Cubic Nb4CuTe8 from first principles

Nb4CuTe8 was modelled from V4CuTe8 (F-43m) by replacing V by Nb.

Structure relaxed by r2SCAN in our DFT code. Relaxed separately: the hybrid HSE06 (our DFT code), PBEsol (our DFT code) and the machine-learned potential PET-OMat-S.

Computing times, on virtual CPUs of a shared AMD EPYC server
Method | k-points | One run
r2SCAN (our DFT code) | 5×5×5 | 65 s on 1 CPU
PBEsol (our DFT code) | 5×5×5 | 36 s on 1 CPU
mBEEF (VASP) | 5×5×5 | not given
r2SCAN (our DFT code, second run) | 5×5×5 | 41 s on 1 CPU
HSE06 (our DFT code) | 5×5×5 | 54 s on 12 CPUs
PET-OMat-S | n/a | under 1 s on 1 CPU
PBEsol+DMFT (w2dynamics) | 6×6×6 | not given
One run is the wall time to compute the 13-atom cell from scratch, at fixed geometry with those k-points, plus any analysis of its bands, orbitals and charges, which differs between methods. DMFT's k-points and times are for primitive cells, which can have fewer atoms, and one run covers its bands and all the iterations of its loop.

HSE06 tends to make a metal's bands too wide and its moments too large, so a GGA is often nearer to measurement. The density of states is a broadened average over interpolated bands, and can be 20% or more from the value at the Fermi level itself.

The crystal is cubic (F-43m). Its primitive cell in extended XYZ format, in Å:
13
Lattice="0 5.5728 5.5728 5.5728 0 5.5728 5.5728 5.5728 0" pbc="T T T"
Nb 4.419 6.726 4.419
Nb 4.419 4.419 6.726
Nb 6.726 6.726 6.726
Nb 6.726 4.419 4.419
Cu 0 0 0
Te 7.057 9.662 7.057
Te 7.057 7.057 9.662
Te 9.662 9.662 9.662
Te 9.662 7.057 7.057
Te 7.095 4.05 7.095
Te 7.095 7.095 4.05
Te 4.05 4.05 4.05
Te 4.05 7.095 7.095

At 0 K, PBEsol finds no imaginary vibration at the zone centre.

Formation energy (eV/atom): r2SCAN gives −0.447, HSE06 gives −0.468, PBEsol gives −0.369, PET-OMat-S gives −0.371
Volume per atom (Å³): r2SCAN gives 26.63, HSE06 gives 26.09, PBEsol gives 25.39, PET-OMat-S gives 26.65
Bulk modulus (GPa): r2SCAN gives 62, PBEsol gives 70, PET-OMat-S gives 59
Density of states within 0.4 eV of E_F (states/eV per atom): r2SCAN gives 0.80, HSE06 gives 0.68, PBEsol gives 0.79
Shear modulus (GPa): r2SCAN gives 25, PBEsol gives 24, PET-OMat-S gives 14
Debye temperature from elasticity (K): r2SCAN gives 209, PBEsol gives 206, PET-OMat-S gives 162
Highest phonon at Γ (cm⁻¹): PBEsol gives 238, PET-OMat-S gives 231

It has no band gap in r2SCAN, and the states at the Fermi level are mainly Nb d and Te p. It has none in HSE06 either. Dynamical mean-field theory (PBEsol+DMFT in w2dynamics; U = 3 eV and J = 0.48 eV on Nb d; a static U of 2 eV on Te p) describes the paramagnet at 600 K. Such results depend on U and J, and some true Mott insulators stay metals. The paramagnet is a Fermi liquid. It has a mass enhancement of 1.2 and no large unscreened d moment.